Relaxed structures: Rh2Cu2Zn3

The amount of Ru in Rh2Cu2Zn3 was varied, by putting it in place of one Rh atom in cells of 28 and 14 atoms. In each cell the atoms and the lattice relaxed.

Rh2Cu2Zn3 (R-3m), relaxed in PBEsol:
{"group": "R-3m", "cell": {"a": 4.136, "c": 18.055}, "sites": [["Cu", "6c", 0, 0, 0.14], ["Rh", "6c", 0, 0, 0.2846], ["Zn", "3a", 0, 0, 0], ["Zn", "6c", 0, 0, 0.4298]]}

Rh2Cu2Zn3 (R-3m), relaxed in HSE06:
{"group": "R-3m", "cell": {"a": 4.174, "c": 18.37}, "sites": [["Cu", "6c", 0, 0, 0.1401], ["Rh", "6c", 0, 0, 0.2846], ["Zn", "3a", 0, 0, 0], ["Zn", "6c", 0, 0, 0.4278]]}

Rh2Cu2Zn3 (R-3m), relaxed in HSE03:
{"group": "R-3m", "cell": {"a": 4.178, "c": 18.375}, "sites": [["Cu", "6c", 0, 0, 0.1402], ["Rh", "6c", 0, 0, 0.2846], ["Zn", "3a", 0, 0, 0], ["Zn", "6c", 0, 0, 0.4278]]}

Ru substituting for Rh in Rh2Cu2Zn3 (R-3m), 12.5% Ru, relaxed in r2SCAN:
{"group": "R3m", "cell": {"a": 8.306, "c": 18.135}, "sites": [["Cu", "3a", 0, 0, 0.137], ["Cu", "3a", 0, 0, 0.8535], ["Cu", "9b", 0.0052, 0.5026, 0.8611], ["Cu", "9b", 0.0056, 0.5028, 0.1415], ["Rh", "3a", 0, 0, 0.2812], ["Rh", "9b", 0.0042, 0.5021, 0.7169], ["Rh", "9b", 0.0042, 0.5021, 0.2863], ["Ru", "3a", 0, 0, 0.7104], ["Zn", "3a", 0, 0, 0.4249], ["Zn", "3a", 0, 0, 0.5646], ["Zn", "3a", 0, 0, 0.9964], ["Zn", "9b", 0.0041, 0.502, 0.4317], ["Zn", "9b", 0.0048, 0.5024, 0.5722], ["Zn", "9b", 0.0057, 0.5028, 0.0009]]}

Ru substituting for Rh in Rh2Cu2Zn3 (R-3m), 12.5% Ru, relaxed in PBEsol:
{"group": "R3m", "cell": {"a": 8.278, "c": 18.044}, "sites": [["Cu", "3a", 0, 0, 0.1362], ["Cu", "3a", 0, 0, 0.8528], ["Cu", "9b", 0.0062, 0.5031, 0.8613], ["Cu", "9b", 0.0068, 0.5034, 0.1418], ["Rh", "3a", 0, 0, 0.2806], ["Rh", "9b", 0.0051, 0.5025, 0.7168], ["Rh", "9b", 0.0054, 0.5027, 0.287], ["Ru", "3a", 0, 0, 0.7093], ["Zn", "3a", 0, 0, 0.4242], ["Zn", "3a", 0, 0, 0.5635], ["Zn", "3a", 0, 0, 0.9956], ["Zn", "9b", 0.005, 0.5025, 0.4322], ["Zn", "9b", 0.006, 0.503, 0.5723], ["Zn", "9b", 0.0066, 0.5033, 0.0012]]}

Ru substituting for Rh in Rh2Cu2Zn3 (R-3m), 12.5% Ru, relaxed in HSE06:
{"group": "R3m", "cell": {"a": 8.361, "c": 18.318}, "sites": [["Cu", "3a", 0, 0, 0.1367], ["Cu", "3a", 0, 0, 0.8522], ["Cu", "9b", 0.006, 0.503, 0.8612], ["Cu", "9b", 0.0068, 0.5034, 0.1417], ["Rh", "3a", 0, 0, 0.2814], ["Rh", "9b", 0.004, 0.502, 0.287], ["Rh", "9b", 0.004, 0.502, 0.7167], ["Ru", "3a", 0, 0, 0.7089], ["Zn", "3a", 0, 0, 0.4231], ["Zn", "3a", 0, 0, 0.5655], ["Zn", "3a", 0, 0, 0.9965], ["Zn", "9b", 0.0048, 0.5024, 0.5741], ["Zn", "9b", 0.0048, 0.5024, 0.4302], ["Zn", "9b", 0.0057, 0.5029, 0.0009]]}

Ru substituting for Rh in Rh2Cu2Zn3 (R-3m), 12.5% Ru, relaxed in HSE03:
{"group": "R3m", "cell": {"a": 8.369, "c": 18.328}, "sites": [["Cu", "3a", 0, 0, 0.1369], ["Cu", "3a", 0, 0, 0.8524], ["Cu", "9b", 0.0057, 0.5029, 0.8611], ["Cu", "9b", 0.0064, 0.5032, 0.1417], ["Rh", "3a", 0, 0, 0.2815], ["Rh", "9b", 0.004, 0.502, 0.2869], ["Rh", "9b", 0.004, 0.502, 0.7167], ["Ru", "3a", 0, 0, 0.7092], ["Zn", "3a", 0, 0, 0.4233], ["Zn", "3a", 0, 0, 0.5658], ["Zn", "3a", 0, 0, 0.9965], ["Zn", "9b", 0.0047, 0.5023, 0.4302], ["Zn", "9b", 0.0047, 0.5024, 0.574], ["Zn", "9b", 0.0056, 0.5028, 0.0009]]}

Ru substituting for Rh in Rh2Cu2Zn3 (R-3m), 25% Ru, relaxed in r2SCAN:
14
Lattice="4.158 0 0 -2.079 3.6009 0 -2.079 -1.2003 12.0645" pbc="T T T"
Zn 0 0 0.002
Rh 2.079 1.2 0.88
Zn 0 2.401 1.729
Cu 0 0 2.569
Cu 2.079 1.2 3.51
Zn 0 2.401 4.256
Ru 0 0 5.165
Zn -2.079 1.2 6.047
Rh 0 2.401 6.88
Zn 0 0 7.79
Cu -2.079 1.2 8.579
Cu 0 2.401 9.505
Zn 0 0 10.327
Rh -2.079 1.2 11.179

Ru substituting for Rh in Rh2Cu2Zn3 (R-3m), 25% Ru, relaxed in PBEsol:
14
Lattice="4.1438 0 0 -2.0719 3.5887 0 -2.0719 -1.1962 12.0018" pbc="T T T"
Zn 0 0 0.002
Rh 2.072 1.196 0.871
Zn 0 2.392 1.724
Cu 0 0 2.555
Cu 2.072 1.196 3.494
Zn 0 2.392 4.229
Ru 0 0 5.147
Zn -2.072 1.196 6.016
Rh 0 2.392 6.836
Zn 0 0 7.755
Cu -2.072 1.196 8.533
Cu 0 2.392 9.455
Zn 0 0 10.27
Rh -2.072 1.196 11.125

Ru substituting for Rh in Rh2Cu2Zn3 (R-3m), 25% Ru, relaxed in HSE06:
14
Lattice="4.1866 0 0 -2.0933 3.6257 0 -2.0933 -1.2086 12.1696" pbc="T T T"
Zn 0 0 0.004
Rh 2.093 1.209 0.878
Zn 0 2.417 1.72
Cu 0 0 2.597
Cu 2.093 1.209 3.542
Zn 0 2.417 4.323
Ru 0 0 5.213
Zn -2.093 1.209 6.1
Rh 0 2.417 6.932
Zn 0 0 7.824
Cu -2.093 1.209 8.657
Cu 0 2.417 9.585
Zn 0 0 10.441
Rh -2.093 1.209 11.287

Ru substituting for Rh in Rh2Cu2Zn3 (R-3m), 25% Ru, relaxed in HSE03:
14
Lattice="4.1896 0 0 -2.0948 3.6283 0 -2.0948 -1.2094 12.1822" pbc="T T T"
Zn 0 0 0.004
Rh 2.095 1.209 0.879
Zn 0 2.419 1.723
Cu 0 0 2.599
Cu 2.095 1.209 3.544
Zn 0 2.419 4.327
Ru 0 0 5.219
Zn -2.095 1.209 6.106
Rh 0 2.419 6.94
Zn 0 0 7.832
Cu -2.095 1.209 8.667
Cu 0 2.419 9.596
Zn 0 0 10.451
Rh -2.095 1.209 11.299
